Relaxed structures: GeSi3

The amount of P in GeSi3 was varied, by putting it in place of one Ge atom (next to 3 Ge and 1 Si) in cells of 32 and 16 atoms. In each cell the atoms and the lattice relaxed.

GeSi3 (P21/m), relaxed in r2SCAN (VASP):
{"group": "P2_1/m", "cell": {"a": 6.696, "b": 3.868, "c": 12.786, "beta": 90.01}, "sites": [["Ge", "2e", 0.0841, 0.25, 0.7232], ["Ge", "2e", 0.088, 0.25, 0.532], ["Si", "2e", 0.0848, 0.25, 0.0299], ["Si", "2e", 0.0884, 0.25, 0.2153], ["Si", "2e", 0.4172, 0.25, 0.2809], ["Si", "2e", 0.4182, 0.25, 0.9685], ["Si", "2e", 0.4212, 0.25, 0.4673], ["Si", "2e", 0.422, 0.25, 0.7834]]}

P substituting for Ge (next to 3 Ge and 1 Si) in GeSi3 (P21/m), 12.5% P, relaxed in r2SCAN (VASP):
32
Lattice="-6.7291 3.8541 -0.0022 6.7291 3.8541 0.0022 -0.0042 -3.8541 -12.6879" pbc="T T T"
Si -0.578 -2.879 -12.3
Si -3.916 -0.964 -12.305
Si 2.802 -0.964 -12.284
Si -0.578 0.952 -12.3
Si 2.841 2.891 -9.951
Si 2.847 -0.964 -9.911
Si -0.608 0.96 -9.929
Si 6.121 0.967 -9.927
Ge 0.573 2.891 -9.202
Ge 0.574 -0.964 -9.141
Si -2.809 0.954 -9.13
Si 3.92 0.973 -9.128
Si -2.852 0.952 -6.772
Si 3.877 0.976 -6.77
Ge 0.619 2.891 -6.774
P 0.602 -0.964 -6.734
Ge -0.597 0.961 -5.955
Si -3.931 2.891 -5.959
Ge -0.597 4.82 -5.955
Si 2.827 2.891 -5.919
Si -3.938 2.891 -3.577
Si 2.8 2.891 -3.555
Ge -0.561 0.953 -3.505
Ge -0.561 4.828 -3.505
Si -2.837 0.965 -2.767
Si -2.837 4.817 -2.767
Si -6.126 2.891 -2.72
Si 0.597 2.891 -2.744
Si 0.575 2.891 -0.378
Si -2.808 4.818 -0.397
Si 3.921 4.817 -0.395
Si 0.573 6.745 -0.351

P substituting for Ge (next to 3 Ge and 1 Si) in GeSi3 (P21/m), 12.5% P, relaxed in PBE (VASP):
32
Lattice="-6.7776 3.883 -0.0031 6.7776 3.883 0.0031 -0.006 -3.883 -12.7665" pbc="T T T"
Si -0.586 -2.902 -12.382
Si -3.943 -0.971 -12.385
Si 2.824 -0.971 -12.359
Si -0.586 0.96 -12.382
Si 2.872 -0.971 -9.975
Si -0.623 0.969 -10
Si 6.155 0.972 -9.997
Si 2.866 2.912 -10.017
Ge 0.576 2.912 -9.276
Ge 0.575 -0.971 -9.211
Si -2.833 0.962 -9.191
Si 3.944 0.98 -9.188
P 0.606 -0.971 -6.777
Si -2.878 0.958 -6.817
Si 3.9 0.984 -6.813
Ge 0.63 2.912 -6.821
Ge -0.603 0.969 -5.99
Si -3.961 2.912 -5.995
Si 2.853 2.912 -5.952
Ge -0.603 4.856 -5.99
Si -3.966 2.912 -3.595
Si 2.821 2.912 -3.573
Ge -0.564 0.96 -3.513
Ge -0.564 4.864 -3.513
Si -2.864 0.972 -2.78
Si 0.608 2.912 -2.752
Si -2.864 4.852 -2.78
Si -6.164 2.912 -2.727
Si 0.582 2.912 -0.373
Si -2.831 4.855 -0.398
Si 3.947 4.852 -0.395
Si 0.58 6.795 -0.344

P substituting for Ge (next to 3 Ge and 1 Si) in GeSi3 (P21/m), 25% P, relaxed in r2SCAN (VASP):
16
Lattice="0 3.8858 0 -6.6693 0 -0.0011 0.0021 0 12.6077" pbc="T T T"
Si -0.555 0.971 0.402
Si -3.879 2.914 0.384
Si -3.833 2.914 2.74
Si -0.584 0.971 2.779
Si -2.791 0.971 3.528
Ge -6.089 2.914 3.524
Si -2.85 0.971 5.867
P -6.06 2.914 5.904
Ge -0.569 0.971 6.662
Si -3.892 2.914 6.692
Ge -0.545 0.971 9.11
Si -3.895 2.914 9.061
Si -2.818 0.971 9.845
Si -6.084 2.914 9.886
Si -2.785 0.971 12.218
Si -6.11 2.914 12.25

P substituting for Ge (next to 3 Ge and 1 Si) in GeSi3 (P21/m), 25% P, relaxed in PBE (VASP):
16
Lattice="0 3.9105 0 -6.7203 0 -0.0014 0.0026 0 12.6894" pbc="T T T"
Si -0.564 0.978 0.401
Si -3.906 2.933 0.385
Si -0.597 0.978 2.789
Si -3.853 2.933 2.753
Si -2.812 0.978 3.548
Ge -6.132 2.933 3.529
Si -2.877 0.978 5.902
P -6.102 2.933 5.936
Ge -0.575 0.978 6.709
Si -3.923 2.933 6.735
Si -3.925 2.933 9.121
Ge -0.548 0.978 9.186
Si -2.845 0.978 9.912
Si -6.122 2.933 9.962
Si -2.808 0.978 12.297
Si -6.153 2.933 12.338
